Computed properties of Co6CdCu2Si3 (Cmmm)

This crystal was derived from Co2ZnSi (P4/mmm) by replacing 33.3% of the Zn by Cd in an ordered pattern, then replacing Zn by Cu.

Structure relaxed by PBEsol in a DFT program. Also run on that structure: the hybrid HSE06. Relaxed separately: the machine-learned potential PET-OMat-S and r2SCAN.

Computing times, on virtual CPUs of a shared AMD EPYC server
Method | k-points | One run
PBEsol | 8×5×8 | 74 s on 1 CPU
r2SCAN | 8×5×8 | 53 s on 1 CPU
HSE06 | 8×5×8 | 94 s on 8 CPUs
HISS | 8×5×8 | 94 s on 8 CPUs
PET-OMat-S | n/a | under 1 s on 1 CPU
PBEsol+DMFT (w2dynamics) | 10×10×6 | not given
One run is the wall time to compute the 12-atom cell from scratch, at fixed geometry with those k-points, plus any analysis of its bands, orbitals and charges, which differs between methods. DMFT's k-points and times are for primitive cells, which can have fewer atoms, and one run covers its bands and all the iterations of its loop.

The properties listed below are for a state with no moment on Co. HSE06 tends to make a metal's bands too wide and its moments too large, so a GGA is often nearer to measurement. The density of states is a broadened average over interpolated bands, and can be 20% or more from the value at the Fermi level itself. A review of the runs doubts the density of states and formation energy from r2SCAN, HSE06 and HISS, as a missing or small moment may come from starting with too little spin, or none.

The crystal is orthorhombic (Cmmm). Its primitive cell in extended XYZ format, in Å:
12
Lattice="-2.6858 -2.6858 0 0 0 -6.1474 5.3765 -2.6907 0" pbc="T T T"
Si -1.343 -1.343 -3.074
Si 1.353 -4.038 -3.074
Si 1.338 -1.338 -3.074
Co 0 0 -4.377
Co 2.664 -2.664 -4.397
Co 0.027 -2.712 -4.397
Co 0 0 -1.77
Co 2.664 -2.664 -1.751
Co 0.027 -2.712 -1.751
Cd -1.343 -1.343 0
Cu 1.298 -3.983 0
Cu 1.393 -1.393 0

Property | PBEsol | HSE06 | PET-OMat-S | r2SCAN
Formation energy (eV/atom) | −0.274 | n/a | −0.215 | −0.093
Volume per atom (Å³) | 11.10 | n/a | 11.58 | 11.17
Bulk modulus (GPa) | n/a | n/a | 171 | n/a
Density of states within 0.4 eV of E_F (states/eV per atom) | 0.80 | 0.30 | n/a | 0.64
Highest phonon at Γ (cm⁻¹) | 422 | n/a | 404 | 425

It has no band gap in PBEsol, and the states at the Fermi level are mainly Co d. It has none in HSE06 or HISS either. Dynamical mean-field theory (PBEsol+DMFT in w2dynamics; U = 7.3 eV and J = 0.88 eV on Co d) describes the paramagnet at 600 K. Such results depend on U and J. The paramagnet is a Fermi liquid. It has a mass enhancement of 1.5 and no large unscreened d moment.

At 0 K, PBEsol finds no imaginary vibration at the zone centre.